Ta2VNi (P4/mmm)

This crystal was derived from Ti2WNi (P4/mmm) by replacing Ti by Ta, then replacing W by V.

How was it computed?
Structure relaxed by r2SCAN in our DFT code. Relaxed separately: the hybrid HSE06 (our DFT code) and PBEsol (our DFT code).

Computing times, on virtual CPUs of a shared AMD EPYC server
Method | k-points | One run
r2SCAN (our DFT code) | 12×12×6 | 37 s on 1 CPU
PBEsol (our DFT code) | 12×12×6 | 27 s on 1 CPU
r2SCAN+rVV10 (VASP) | 12×12×6 | not given
HSE06 (our DFT code) | 10×10×5 | 43 s on 2 CPUs
RPA@r2SCAN (VASP) | n/a | not given
PBEsol+DMFT (w2dynamics) | 18×18×10 | not given
One run is the wall time to compute the 4-atom cell from scratch, at fixed geometry with those k-points, plus any analysis of its bands, orbitals and charges, which differs between methods. The RPA's time for a cell covers about twenty starts of its program, on the primitive cell and several k-meshes, which count as one run. DMFT's k-points and times are for primitive cells, which can have fewer atoms, and one run covers its bands and all the iterations of its loop.

The properties listed below are for a state with no moment on Ni. HSE06 tends to make a metal's bands too wide and its moments too large, so a GGA is often nearer to measurement. The density of states is a broadened average over interpolated bands, and can be 20% or more from the value at the Fermi level itself.

Where are the atoms?
The crystal is tetragonal (P4/mmm). Its primitive cell in extended XYZ format, in Å:
4
Lattice="3.1459 0 0 0 3.1459 0 0 0 6.0182" pbc="T T T"
Ta 0 0 1.511
Ta 0 0 4.507
Ni 1.573 1.573 3.009
V 1.573 1.573 0

What does the calculation predict?
Formation energy (eV/atom): r2SCAN gives −0.086, HSE06 gives −0.087, PBEsol gives −0.097
Volume per atom (Å³): r2SCAN gives 14.89, HSE06 gives 14.85, PBEsol gives 14.63
Bulk modulus (GPa): HSE06 gives 215, PBEsol gives 216
Density of states at E_F (states/eV per atom): r2SCAN gives 1.01, HSE06 gives 0.74, PBEsol gives 1.05
Shear modulus (GPa): HSE06 gives 61, PBEsol gives 60
Debye temperature from elasticity (K): HSE06 gives 293, PBEsol gives 291

It has no band gap in r2SCAN, and the states at the Fermi level are mainly Ta d, V d and Ni d. It has none in HSE06 either. Dynamical mean-field theory (PBEsol+DMFT in w2dynamics; U = 8.5 eV and J = 0.93 eV on Ni d; U = 4.9 eV and J = 0.64 eV on V d) describes the paramagnet at 600 K. Such results depend on U and J. The paramagnet is a Fermi liquid. It has a mass enhancement of 1.2 and no large unscreened d moment.

What is known of its stability?
At 0 K, r2SCAN finds no imaginary vibration at the zone centre, though the machine-learned potential MACE-MPA-0 finds it unstable, with imaginary vibration in a supercell of 16 atoms (down to 119i cm⁻¹). The RPA's numerical error is about 5 meV per atom in a crystal with a clear gap and 15 in one without, or at times three times that, so it doesn't resolve smaller differences. Its formation energies count from magnetic elements whose own energies can be 0.1 to 0.2 eV per atom off. In RPA@r2SCAN (VASP), at the r2SCAN geometry, this crystal's formation energy from the elements is −0.063 eV/atom.